Relaxed structures from a DFT study of C on S's site in HfS2 (P-3m1)

They can include metastable forms and reference structures, such as a clean host or a free molecule. Learned potentials proposed many of the starting structures, and made any amorphous part.

A periodic cell (CHf18S35, charge +2), relaxed in r2SCAN+rVV10:
54
Lattice="10.8913 0 0 5.4457 9.4321 0 0 0 11.7602" pbc="T T T"
Hf 5.514 3.185 0.036
Hf 3.634 0.021 0.108
Hf 7.29 6.344 0.084
Hf 10.88 6.333 0.118
Hf 14.562 6.387 0.051
Hf 2.137 3.368 0.388
S 7.382 2.088 1.38
S 9.076 5.083 1.361
S 7.097 8.516 1.36
S 14.544 8.547 1.384
S 5.463 5.282 1.465
S 10.857 8.404 1.485
S 3.788 2.072 1.612
S 12.737 5.441 1.619
S 9.071 1.078 4.447
S 1.807 1.08 4.457
S 5.443 1.078 4.462
S 3.624 4.221 4.471
S 7.248 4.223 4.457
S 10.889 4.216 4.454
S 5.441 7.357 4.457
S 9.069 7.363 4.46
S 12.703 7.369 4.462
Hf 3.63 0.029 5.898
Hf 7.258 0.03 5.893
Hf 10.883 0.021 5.885
Hf 5.438 3.171 5.901
Hf 9.064 3.175 5.883
Hf 12.701 3.172 5.907
Hf 7.255 6.314 5.899
Hf 10.889 6.317 5.895
Hf 14.515 6.317 5.9
S 3.622 2.124 7.342
S 7.255 2.126 7.326
S 10.875 2.118 7.321
S 5.437 5.268 7.334
S 9.078 5.265 7.335
S 12.698 5.266 7.34
S 7.255 8.419 7.336
S 10.887 8.411 7.334
S 14.514 8.41 7.327
S 8.846 0.955 10.123
S 7.227 4.242 10.263
S 5.441 7.336 10.27
S 5.313 1.089 10.354
S 1.668 1.371 10.396
S 11.071 3.951 10.405
S 3.647 4.238 10.428
S 12.644 7.25 10.362
S 9.089 7.376 10.41
C 11.291 2.355 11.416
Hf 10.757 0.01 11.519
Hf 8.976 3.085 11.515
Hf 7.202 0.002 11.682

A periodic cell (CHf18S35, charge +2), relaxed in r2SCAN+rVV10:
54
Lattice="10.8913 0 0 5.4457 9.4321 0 0 0 11.7602" pbc="T T T"
Hf 3.677 0.03 0.006
Hf 10.926 6.324 0.013
Hf 5.473 3.164 0.09
Hf 7.284 6.309 0.102
Hf 14.541 6.343 0.096
Hf 12.657 9.426 0.158
S 3.57 2.143 1.444
S 12.714 5.197 1.442
S 14.631 8.474 1.447
S 7.331 2.168 1.472
S 5.457 5.269 1.514
S 9.109 5.286 1.502
S 7.305 8.419 1.492
S 10.903 8.406 1.514
S 1.812 1.08 4.499
S 5.441 1.074 4.486
S 9.081 1.078 4.487
S 3.622 4.21 4.501
S 7.261 4.215 4.493
S 10.893 4.206 4.493
S 5.444 7.361 4.493
S 9.075 7.362 4.497
S 12.708 7.357 4.49
Hf 3.628 0.026 5.936
Hf 7.258 0.028 5.917
Hf 10.889 0.022 5.924
Hf 5.444 3.165 5.923
Hf 9.074 3.171 5.928
Hf 12.705 3.169 5.946
Hf 7.259 6.311 5.93
Hf 10.889 6.307 5.927
Hf 14.522 6.31 5.93
S 3.632 2.122 7.374
S 7.26 2.119 7.366
S 10.879 2.114 7.381
S 5.443 5.259 7.363
S 9.073 5.264 7.368
S 12.705 5.269 7.373
S 7.259 8.407 7.367
S 10.896 8.407 7.361
S 14.516 8.411 7.364
S 9.116 1.127 10.225
S 3.695 4.253 10.298
S 7.121 4.277 10.293
S 5.438 7.179 10.279
S 1.825 1.087 10.362
S 5.514 1.072 10.398
S 10.9 4.191 10.386
S 9.088 7.353 10.377
S 12.741 7.413 10.406
Hf 2.012 3.273 11.619
Hf 5.633 9.17 11.648
C 9.874 1.502 11.715
Hf 8.915 3.42 11.691

A periodic cell (CHf18S35, charge +2), relaxed in HSE06:
54
Lattice="10.8913 0 0 5.4457 9.4321 0 0 0 11.7602" pbc="T T T"
Hf 7.245 0.037 0.05
Hf 10.856 6.355 0.011
Hf 7.212 6.285 0.141
Hf 14.53 6.384 0.106
Hf 9.043 9.32 0.085
Hf 5.571 9.354 0.204
C 1.718 1.484 0.39
S 3.201 2.082 1.323
S 12.654 5.144 1.327
S 7.206 2.183 1.409
S 9.101 5.126 1.425
S 5.361 5.146 1.48
S 10.902 8.382 1.498
S 14.541 8.447 1.542
S 7.321 8.187 1.63
S 1.781 1.056 4.462
S 5.413 1.065 4.458
S 9.052 1.065 4.468
S 3.605 4.199 4.462
S 7.23 4.204 4.471
S 10.861 4.199 4.46
S 9.046 7.346 4.468
S 12.678 7.346 4.465
S 5.424 7.35 4.48
Hf 3.606 0.011 5.896
Hf 7.228 0.013 5.898
Hf 10.862 0.016 5.914
Hf 5.42 3.154 5.901
Hf 9.044 3.16 5.904
Hf 12.678 3.155 5.886
Hf 7.24 6.296 5.908
Hf 10.862 6.298 5.895
Hf 14.491 6.3 5.896
S 3.597 2.105 7.334
S 7.233 2.104 7.338
S 10.865 2.116 7.34
S 12.675 5.248 7.327
S 5.417 5.254 7.331
S 9.054 5.252 7.34
S 7.239 8.401 7.343
S 10.861 8.395 7.329
S 14.489 8.397 7.332
S 10.708 4.283 10.215
S 3.784 4.39 10.182
S 1.9 1.049 10.315
S 7.105 4.221 10.253
S 5.381 0.998 10.401
S 8.999 7.298 10.383
S 5.485 7.394 10.444
S 12.734 7.389 10.392
S 9.247 1.068 10.554
Hf 12.729 3.483 11.269
Hf 8.822 3.276 11.587
Hf 5.354 3.138 11.715

A periodic cell (CHf18S35, charge +1, net moment 1 μB), relaxed in HSE06:
54
Lattice="10.8913 0 0 5.4457 9.4321 0 0 0 11.7602" pbc="T T T"
Hf 7.264 6.286 0.031
C 10.463 1.843 0.075
Hf 5.393 3.141 0.079
Hf 8.966 3.405 0.055
Hf 3.604 6.237 0.081
Hf 5.615 9.198 0.071
Hf 7.265 0.002 0.214
S 3.478 2.104 1.403
S 12.639 5.1 1.401
S 7.293 2.182 1.503
S 5.437 5.231 1.487
S 9.093 5.342 1.519
S 7.366 8.342 1.522
S 10.928 8.404 1.521
S 14.611 8.36 1.506
S 1.813 1.054 4.483
S 5.454 1.054 4.488
S 9.088 1.056 4.48
S 3.633 4.195 4.496
S 7.269 4.193 4.491
S 10.895 4.186 4.483
S 5.449 7.343 4.492
S 9.081 7.34 4.488
S 12.716 7.34 4.488
Hf 0.003 0.006 5.921
Hf 3.634 0.007 5.916
Hf 7.272 0.007 5.915
Hf 1.819 3.145 5.924
Hf 5.452 3.148 5.923
Hf 9.082 3.144 5.923
Hf 3.637 6.293 5.925
Hf 7.263 6.29 5.921
Hf 10.898 6.288 5.914
S 9.082 5.242 7.348
S 7.265 8.389 7.348
S 10.899 8.389 7.342
S 3.635 2.098 7.353
S 7.271 2.096 7.359
S 10.894 2.098 7.361
S 5.449 5.242 7.353
S 12.71 5.243 7.352
S 14.528 8.395 7.36
S 1.929 0.917 10.271
S 3.579 4.157 10.349
S 7.165 4.207 10.323
S 10.839 4.357 10.268
S 5.415 7.244 10.328
S 5.566 1.045 10.418
S 9.07 7.331 10.37
S 12.767 7.438 10.42
S 9.363 1.209 10.552
Hf 12.574 3.064 11.583
Hf 3.686 0.017 11.758
Hf 10.938 6.326 11.757

A periodic cell (CHf18S35), relaxed in HSE06:
54
Lattice="10.8913 0 0 5.4457 9.4321 0 0 0 11.7602" pbc="T T T"
Hf 3.696 0.018 0.002
Hf 5.371 3.141 0.04
Hf 3.597 6.218 0.035
Hf 7.26 6.284 0.023
Hf 10.948 6.333 0.001
Hf 9.016 3.376 0.097
Hf 5.616 9.254 0.106
Hf 7.326 0.033 0.207
C 10.511 1.871 0.174
S 3.47 2.092 1.397
S 12.629 5.095 1.392
S 7.253 2.184 1.508
S 5.427 5.226 1.468
S 9.096 5.353 1.53
S 7.373 8.34 1.532
S 14.599 8.321 1.507
S 10.95 8.416 1.506
S 1.818 1.054 4.483
S 5.454 1.056 4.482
S 9.083 1.057 4.482
S 3.638 4.2 4.493
S 7.267 4.195 4.487
S 10.896 4.194 4.481
S 5.449 7.341 4.487
S 9.083 7.341 4.487
S 12.716 7.341 4.483
Hf 0.003 0.004 5.918
Hf 3.639 0.006 5.914
Hf 7.263 0.004 5.912
Hf 5.454 3.147 5.92
Hf 9.081 3.15 5.92
Hf 1.82 3.15 5.919
Hf 3.635 6.297 5.922
Hf 7.263 6.291 5.916
Hf 10.899 6.293 5.913
S 3.635 2.099 7.346
S 10.896 2.1 7.348
S 5.449 5.243 7.348
S 9.083 5.248 7.344
S 12.71 5.247 7.348
S 7.269 8.389 7.34
S 10.898 8.388 7.346
S 7.273 2.095 7.353
S 14.525 8.399 7.354
S 1.957 0.887 10.26
S 3.547 4.138 10.349
S 7.18 4.195 10.345
S 10.827 4.391 10.259
S 5.415 7.261 10.342
S 5.576 1.038 10.405
S 9.065 7.326 10.372
S 12.767 7.447 10.404
S 9.382 1.22 10.564
Hf 12.442 2.986 11.617

A periodic cell (CHf18S35, charge -2), relaxed in HSE06:
54
Lattice="10.8913 0 0 5.4457 9.4321 0 0 0 11.7602" pbc="T T T"
Hf 3.61 0.02 0.039
Hf 7.294 0.019 0.045
Hf 10.9 6.262 0.036
Hf 10.899 0.207 0.108
Hf 12.535 3.048 0.115
Hf 9.259 3.05 0.109
C 10.894 2.099 0.934
S 3.645 2.099 1.45
S 7.256 2.103 1.449
S 5.45 5.245 1.425
S 9.072 5.256 1.438
S 12.716 5.253 1.449
S 7.271 8.371 1.437
S 10.894 8.385 1.446
S 14.526 8.374 1.447
S 1.818 1.055 4.448
S 5.453 1.059 4.446
S 9.081 1.058 4.444
S 7.261 4.197 4.449
S 10.896 4.195 4.445
S 9.078 7.339 4.449
S 12.712 7.339 4.449
S 3.64 4.2 4.451
S 5.452 7.336 4.454
Hf 3.639 0.005 5.872
Hf 7.264 0.004 5.872
Hf 10.892 0.003 5.875
Hf 5.45 3.149 5.883
Hf 1.822 3.152 5.876
Hf 9.078 3.152 5.875
Hf 3.634 6.291 5.883
Hf 7.266 6.288 5.884
Hf 10.894 6.292 5.875
S 3.633 2.098 7.305
S 7.267 2.098 7.305
S 10.895 2.102 7.302
S 5.449 5.244 7.312
S 9.084 5.245 7.308
S 12.707 5.246 7.307
S 7.268 8.391 7.3
S 10.898 8.388 7.303
S 14.522 8.39 7.305
S 1.871 1.029 10.316
S 5.453 1.035 10.345
S 9.031 1.024 10.317
S 3.616 4.183 10.35
S 7.282 4.177 10.343
S 10.901 4.249 10.313
S 9.093 7.346 10.346
S 12.7 7.349 10.343
S 5.444 7.363 10.343
Hf 5.452 3.164 11.715
Hf 3.651 6.284 11.713
Hf 7.247 6.28 11.704

A periodic cell (CHf18S35, charge -1, net moment 1 μB), relaxed in HSE06:
54
Lattice="10.8913 0 0 5.4457 9.4321 0 0 0 11.7602" pbc="T T T"
Hf 3.616 0.014 0.012
Hf 7.273 0.008 0.049
Hf 10.898 6.273 0.012
Hf 10.899 0.12 0.071
Hf 9.185 3.091 0.071
Hf 12.617 3.094 0.08
C 10.888 2.094 0.9
S 3.631 2.099 1.444
S 7.258 2.105 1.446
S 5.445 5.244 1.425
S 9.088 5.249 1.444
S 12.707 5.241 1.444
S 7.272 8.39 1.445
S 10.891 8.385 1.441
S 14.529 8.378 1.446
S 5.453 1.06 4.445
S 9.082 1.06 4.447
S 3.639 4.198 4.448
S 7.261 4.196 4.447
S 10.898 4.193 4.444
S 9.079 7.339 4.445
S 12.714 7.337 4.446
S 1.82 1.058 4.451
S 5.452 7.334 4.453
Hf 0.002 0.001 5.88
Hf 3.643 0.002 5.875
Hf 7.261 0.002 5.874
Hf 1.825 3.156 5.884
Hf 5.45 3.151 5.882
Hf 9.078 3.157 5.881
Hf 3.634 6.288 5.883
Hf 7.27 6.287 5.881
Hf 10.895 6.294 5.873
S 3.635 2.095 7.309
S 7.266 2.097 7.307
S 10.896 2.103 7.305
S 5.452 5.246 7.313
S 9.088 5.249 7.314
S 12.705 5.25 7.312
S 7.272 8.388 7.303
S 10.898 8.384 7.31
S 14.521 8.388 7.307
S 1.849 1.038 10.311
S 5.458 1.039 10.343
S 9.064 1.042 10.324
S 3.618 4.186 10.338
S 7.273 4.194 10.343
S 10.898 4.229 10.311
S 5.45 7.348 10.343
S 9.086 7.343 10.34
S 12.704 7.354 10.341
Hf 5.452 3.16 11.723
Hf 3.644 6.287 11.72
Hf 7.254 6.284 11.736

A periodic cell (CHf18S35, charge +2), relaxed in DD-RSH-CAM:
54
Lattice="10.8913 0 0 5.4457 9.4321 0 0 0 11.7602" pbc="T T T"
Hf 7.246 0.038 0.049
Hf 10.855 6.355 0.011
Hf 7.213 6.285 0.143
Hf 14.529 6.384 0.108
Hf 9.044 9.32 0.085
Hf 5.57 9.354 0.206
C 1.716 1.485 0.391
S 3.199 2.083 1.323
S 12.653 5.14 1.33
S 7.208 2.184 1.412
S 9.102 5.125 1.431
S 5.361 5.144 1.485
S 10.904 8.382 1.504
S 14.541 8.448 1.549
S 7.322 8.189 1.635
S 1.781 1.055 4.458
S 5.413 1.064 4.454
S 9.052 1.065 4.465
S 3.604 4.199 4.459
S 7.231 4.204 4.467
S 10.86 4.199 4.455
S 5.424 7.35 4.476
S 9.046 7.346 4.464
S 12.677 7.346 4.46
Hf 3.605 0.01 5.897
Hf 7.228 0.012 5.898
Hf 10.862 0.016 5.915
Hf 5.42 3.154 5.901
Hf 9.045 3.161 5.904
Hf 12.677 3.155 5.886
Hf 7.24 6.297 5.908
Hf 10.862 6.298 5.894
Hf 14.49 6.3 5.896
S 3.597 2.106 7.338
S 7.234 2.104 7.342
S 10.865 2.116 7.345
S 12.675 5.248 7.332
S 5.417 5.255 7.334
S 9.054 5.253 7.345
S 7.239 8.401 7.348
S 10.862 8.394 7.334
S 14.489 8.397 7.337
S 10.707 4.287 10.207
S 3.788 4.394 10.176
S 1.9 1.048 10.315
S 7.104 4.221 10.251
S 5.382 0.997 10.395
S 8.997 7.298 10.379
S 5.485 7.394 10.442
S 12.733 7.388 10.387
S 9.248 1.067 10.547
Hf 12.73 3.483 11.263
Hf 8.824 3.276 11.586
Hf 5.352 3.136 11.715

A periodic cell (CHf18S35, charge +1, net moment 1 μB), relaxed in DD-RSH-CAM:
54
Lattice="10.8913 0 0 5.4457 9.4321 0 0 0 11.7602" pbc="T T T"
Hf 7.263 6.285 0.032
C 10.464 1.844 0.073
Hf 5.393 3.141 0.081
Hf 8.964 3.405 0.054
Hf 3.604 6.236 0.083
Hf 5.614 9.196 0.071
Hf 7.27 0.005 0.215
S 3.475 2.105 1.404
S 12.638 5.097 1.404
S 7.293 2.184 1.511
S 5.437 5.232 1.493
S 9.093 5.343 1.524
S 7.367 8.342 1.526
S 10.929 8.404 1.524
S 14.613 8.358 1.514
S 1.815 1.054 4.48
S 5.453 1.054 4.483
S 9.087 1.056 4.479
S 3.633 4.195 4.489
S 7.268 4.194 4.487
S 10.896 4.187 4.48
S 5.449 7.341 4.488
S 9.081 7.34 4.483
S 12.716 7.34 4.483
Hf 0.005 0.004 5.922
Hf 3.635 0.005 5.917
Hf 7.269 0.005 5.916
Hf 1.821 3.146 5.924
Hf 5.451 3.148 5.922
Hf 9.081 3.147 5.923
Hf 3.636 6.291 5.924
Hf 7.264 6.291 5.922
Hf 10.897 6.29 5.914
S 10.899 8.388 7.349
S 3.635 2.096 7.357
S 7.27 2.097 7.362
S 10.895 2.099 7.363
S 5.45 5.243 7.356
S 9.083 5.244 7.353
S 12.709 5.244 7.356
S 7.267 8.389 7.353
S 14.527 8.393 7.362
S 1.929 0.916 10.267
S 3.58 4.157 10.343
S 7.162 4.206 10.317
S 10.837 4.357 10.262
S 5.413 7.242 10.323
S 5.568 1.046 10.416
S 9.068 7.33 10.366
S 12.768 7.44 10.418
S 9.363 1.209 10.55
Hf 12.575 3.066 11.577
Hf 3.686 0.016 11.757
Hf 10.937 6.326 11.757

A periodic cell (CHf18S35), relaxed in DD-RSH-CAM:
54
Lattice="10.8913 0 0 5.4457 9.4321 0 0 0 11.7602" pbc="T T T"
Hf 3.697 0.018 0.002
Hf 5.372 3.142 0.04
Hf 3.598 6.217 0.036
Hf 7.258 6.282 0.023
Hf 10.948 6.333 0.001
Hf 9.013 3.377 0.096
Hf 5.615 9.251 0.105
Hf 7.33 0.036 0.211
C 10.511 1.871 0.17
S 3.469 2.093 1.399
S 12.629 5.094 1.396
S 7.252 2.188 1.514
S 5.426 5.226 1.474
S 9.096 5.354 1.534
S 7.375 8.339 1.535
S 14.6 8.318 1.513
S 10.951 8.415 1.51
S 1.819 1.054 4.479
S 5.454 1.056 4.479
S 9.084 1.057 4.478
S 3.637 4.199 4.488
S 7.267 4.196 4.484
S 10.896 4.194 4.479
S 5.449 7.341 4.484
S 9.082 7.342 4.482
S 12.716 7.341 4.481
Hf 0.004 0.005 5.918
Hf 3.639 0.006 5.914
Hf 7.264 0.004 5.913
Hf 1.821 3.15 5.919
Hf 5.453 3.149 5.92
Hf 9.081 3.15 5.92
Hf 3.635 6.295 5.922
Hf 7.264 6.291 5.917
Hf 10.898 6.294 5.913
S 9.083 5.248 7.348
S 7.269 8.389 7.345
S 10.898 8.389 7.349
S 3.636 2.098 7.351
S 7.271 2.096 7.357
S 10.897 2.1 7.352
S 5.45 5.244 7.352
S 12.71 5.247 7.351
S 14.525 8.397 7.357
S 1.957 0.886 10.257
S 3.547 4.138 10.342
S 7.178 4.194 10.338
S 10.825 4.391 10.255
S 5.413 7.259 10.337
S 5.579 1.039 10.404
S 9.064 7.324 10.369
S 12.768 7.449 10.404
S 9.382 1.22 10.56
Hf 12.445 2.988 11.613

A periodic cell (CHf18S35, charge -2), relaxed in DD-RSH-CAM:
54
Lattice="10.8913 0 0 5.4457 9.4321 0 0 0 11.7602" pbc="T T T"
Hf 3.61 0.02 0.04
Hf 7.295 0.02 0.046
Hf 10.899 6.263 0.037
Hf 10.898 0.203 0.108
Hf 12.538 3.049 0.115
Hf 9.255 3.051 0.109
C 10.894 2.099 0.935
S 5.451 5.245 1.427
S 9.07 5.257 1.442
S 7.27 8.369 1.442
S 3.648 2.099 1.454
S 7.254 2.104 1.455
S 12.717 5.255 1.453
S 10.895 8.386 1.451
S 14.526 8.373 1.452
S 1.817 1.056 4.442
S 5.451 1.058 4.443
S 9.082 1.057 4.44
S 3.638 4.199 4.448
S 7.262 4.198 4.447
S 10.896 4.195 4.441
S 5.451 7.338 4.449
S 9.078 7.339 4.445
S 12.713 7.339 4.445
Hf 0.003 0.004 5.875
Hf 3.636 0.005 5.872
Hf 7.265 0.005 5.872
Hf 5.45 3.149 5.884
Hf 9.079 3.15 5.876
Hf 1.82 3.151 5.877
Hf 3.634 6.292 5.884
Hf 7.265 6.29 5.884
Hf 10.895 6.292 5.875
S 3.633 2.098 7.309
S 7.268 2.098 7.309
S 10.895 2.101 7.309
S 5.449 5.245 7.316
S 9.084 5.244 7.311
S 12.708 5.245 7.311
S 7.267 8.392 7.307
S 10.897 8.389 7.306
S 14.524 8.391 7.309
S 1.87 1.029 10.313
S 5.452 1.034 10.342
S 9.031 1.023 10.313
S 3.617 4.182 10.344
S 7.282 4.177 10.336
S 10.9 4.249 10.312
S 9.093 7.347 10.341
S 5.444 7.362 10.336
S 12.699 7.35 10.341
Hf 5.453 3.164 11.714
Hf 3.651 6.284 11.712
Hf 7.248 6.28 11.702

A periodic cell (CHf18S35, charge -1, net moment 1 μB), relaxed in DD-RSH-CAM:
54
Lattice="10.8913 0 0 5.4457 9.4321 0 0 0 11.7602" pbc="T T T"
Hf 3.616 0.014 0.013
Hf 7.273 0.008 0.049
Hf 10.897 6.273 0.013
Hf 10.898 0.116 0.07
Hf 9.181 3.092 0.071
Hf 12.623 3.097 0.081
C 10.889 2.094 0.903
S 3.634 2.099 1.449
S 5.445 5.243 1.427
S 9.086 5.25 1.448
S 12.709 5.244 1.448
S 7.272 8.389 1.449
S 10.89 8.385 1.446
S 7.257 2.105 1.451
S 14.528 8.377 1.45
S 1.82 1.058 4.446
S 5.453 1.06 4.44
S 9.082 1.06 4.443
S 3.639 4.198 4.443
S 7.261 4.195 4.443
S 10.898 4.193 4.44
S 5.452 7.334 4.449
S 9.079 7.339 4.441
S 12.714 7.338 4.442
Hf 0.003 0.001 5.88
Hf 3.643 0.003 5.875
Hf 7.261 0.003 5.874
Hf 1.825 3.156 5.884
Hf 5.449 3.151 5.882
Hf 9.078 3.156 5.882
Hf 3.634 6.288 5.883
Hf 7.27 6.287 5.882
Hf 10.895 6.294 5.873
S 3.635 2.095 7.314
S 7.266 2.097 7.311
S 10.897 2.103 7.31
S 5.452 5.246 7.318
S 9.088 5.249 7.318
S 12.705 5.25 7.317
S 7.272 8.389 7.308
S 10.898 8.385 7.314
S 14.521 8.388 7.311
S 1.849 1.039 10.309
S 5.457 1.038 10.339
S 9.062 1.041 10.32
S 3.618 4.186 10.332
S 7.272 4.194 10.336
S 10.9 4.227 10.31
S 5.451 7.347 10.337
S 9.086 7.344 10.336
S 12.702 7.354 10.337
Hf 5.453 3.159 11.721
Hf 3.644 6.288 11.719
Hf 7.254 6.285 11.735
